Magnetic moments of Rb2KFeF5 (P4/mbm)

The starting structure is that of RbK2PdF5 (P4/mbm), with Pd replaced by Fe, K replaced by Rb, and Rb replaced by K.

VASP relaxed the atoms and the lattice in PBE+U, with PBE PAW potentials (F, K_sv, Fe_pv, Rb_sv), a 520 eV cutoff, Gaussian smearing of 0.05 eV, U = 5.3 eV on Fe d and 3×3×4 k-points along the computed cell's own vectors. r2SCAN was run once at that geometry, with no U, from the same starting spins. The spins are collinear and spin–orbit coupling is left out, so no moment has an orbital part. An atom's moment is the part within a sphere round it, so the atoms' moments needn't add up to the cell's. In a test, such moments on V to Ni lay typically 0.2 to 0.4 μB from measured ordered moments. In a test, a search of spin orders like the one below ended with antiparallel spins for three in four known antiferromagnets, and with parallel ones for seven in eight ferromagnets.

Computing times, on virtual CPUs of a shared Intel Xeon server
Method | k-points | Work | Runs | Total CPU time
PBE+U (VASP) | 3×3×4 | 1 cell of 18 atoms, relaxed | 3 | 57 min
r2SCAN (VASP) | 3×3×4 | 1 cell of 18 atoms, fixed geometry | 1 | 48 min
A total includes any relaxation, mostly from another method's geometry, and further runs for band edges, spin states, other properties or references, whose cells and meshes can differ.

A machine-learned potential finds that the relaxed structure, once disturbed, distorts and gains about 25 meV per atom or more. The PBE+U formation energy is against the pure elements, each relaxed by the same method but with no U on Fe. It includes the fitted corrections of Wang et al. (2021) that the Materials Project uses: −0.462 eV for each F and −2.256 eV for each Fe. In a test on known compounds, such values lay typically 0.05 eV per atom from measured enthalpies, and over 0.18 in one case of ten. It doesn't show whether the crystal is stable against other compounds.

The crystal is tetragonal (P4/mbm). Its 18-atom cell in JSON:
{"lattice_angstrom": [[7.4626, 0.0, 0.0], [0.0, 7.4626, 0.0], [0.0, 0.0, 6.6371]], "species": ["F", "F", "F", "F", "F", "F", "F", "F", "F", "F", "K", "K", "Fe", "Fe", "Rb", "Rb", "Rb", "Rb"], "fractional": [[0.1333, 0.6333, 0.7956], [0.8667, 0.3667, 0.7956], [0.3667, 0.1333, 0.7956], [0.6333, 0.8667, 0.7956], [0.1333, 0.6333, 0.2044], [0.6333, 0.8667, 0.2044], [0.3667, 0.1333, 0.2044], [0.8667, 0.3667, 0.2044], [0.0, 0.0, 0.5], [0.5, 0.5, 0.5], [0.0, 0.0, 0.0], [0.5, 0.5, 0.0], [0.5, 0.0, 0.0], [0.0, 0.5, 0.0], [0.1763, 0.3237, 0.5], [0.6763, 0.1763, 0.5], [0.3237, 0.8237, 0.5], [0.8237, 0.6763, 0.5]]}

Spin moments in μB, in the same order of atoms:
PBE+U: 0.04 0.04 0.04 0.04 0.04 0.04 0.04 0.04 0.00 0.00 0.00 0.00 3.77 3.77 0.00 0.00 0.00 0.00
r2SCAN: 0.07 0.07 0.07 0.07 0.07 0.07 0.07 0.07 0.00 0.00 0.00 0.00 3.70 3.70 0.00 0.00 0.00 0.00

Net spin moment of the 18-atom cell: PBE+U gives 8.00 μB, r2SCAN gives 8.00 μB
Formation energy: PBE+U gives −2.762 eV/atom
Volume: PBE+U gives 20.53 Å³ per atom

In PBE+U the state given has parallel spins, and a gap at the computed k-points. Its spins started with sizes of 5 μB on Fe. The crystal was first relaxed from a start with parallel spins, and one other pattern of signs was then tried at that geometry. The first state is the one given. The other had antiparallel spins that cancel, and lay within 1 meV per atom of Fe of it, above or below. So small a difference leaves the true order open. The relaxation kept the symmetry of the atoms and their starting spins. Any distortions of under 0.02 Å were then averaged out.